Relaxed structures: Nb2Mn3Al

Films of Nb2Mn3Al with (10-10) faces were cut to different thicknesses. Each has the bulk's composition, and bare surfaces. Indices refer to the conventional cell of the ordered crystal (P63/mmc). The in-plane lattice was held at the bulk's, and all atoms relaxed.

The (10-10) surface of Nb2Mn3Al (P63/mmc), 8.3 Å film, spin-polarized, relaxed in PBEsol:
24
Lattice="4.817 0 0 0 7.9661 0 0 0 20.0865" pbc="T T F"
Mn 2.408 1.992 6.399
Nb 0 0.604 6.706
Nb 0 3.379 6.706
Mn 0.988 5.975 7.379
Mn 3.829 5.975 7.379
Al 2.408 4.023 7.887
Al 2.408 7.926 7.887
Mn 1.229 1.992 8.676
Mn 3.588 1.992 8.676
Nb 0 4.463 9.374
Nb 0 7.486 9.374
Mn 2.408 5.975 9.472
Mn 0 1.992 10.615
Nb 2.408 0.48 10.712
Nb 2.408 3.503 10.712
Mn 1.179 5.975 11.41
Mn 3.638 5.975 11.41
Al 0 0.04 12.2
Al 0 3.943 12.2
Mn 1.42 1.992 12.707
Mn 3.397 1.992 12.707
Nb 2.408 4.587 13.38
Nb 2.408 7.362 13.38
Mn 0 5.975 13.687

The (10-10) surface of Nb2Mn3Al (P63/mmc), 12.5 Å film, spin-polarized, relaxed in PBEsol:
36
Lattice="4.817 0 0 0 7.9661 0 0 0 24.2593" pbc="T T F"
Mn 2.408 1.992 6.398
Nb 0 0.594 6.7
Nb 0 3.389 6.7
Mn 0.992 5.975 7.379
Mn 3.825 5.975 7.379
Al 2.408 4.006 7.898
Al 2.408 7.943 7.898
Mn 1.211 1.992 8.667
Mn 3.606 1.992 8.667
Nb 0 4.464 9.379
Mn 2.408 5.975 9.435
Nb 0 7.486 9.379
Nb 2.408 0.522 10.742
Mn 0 1.992 10.657
Nb 2.408 3.461 10.742
Mn 1.252 5.975 11.396
Mn 3.565 5.975 11.396
Al 0 0 12.13
Al 0 3.983 12.13
Mn 1.252 1.992 12.863
Mn 3.565 1.992 12.863
Nb 2.408 4.505 13.517
Nb 2.408 7.444 13.517
Mn 0 5.975 13.602
Mn 2.408 1.992 14.824
Nb 0 0.481 14.88
Nb 0 3.503 14.88
Mn 1.211 5.975 15.592
Mn 3.606 5.975 15.592
Al 2.408 0.023 16.361
Al 2.408 3.96 16.361
Mn 0.992 1.992 16.881
Mn 3.825 1.992 16.881
Nb 0 4.577 17.559
Nb 0 7.372 17.559
Mn 2.408 5.975 17.861
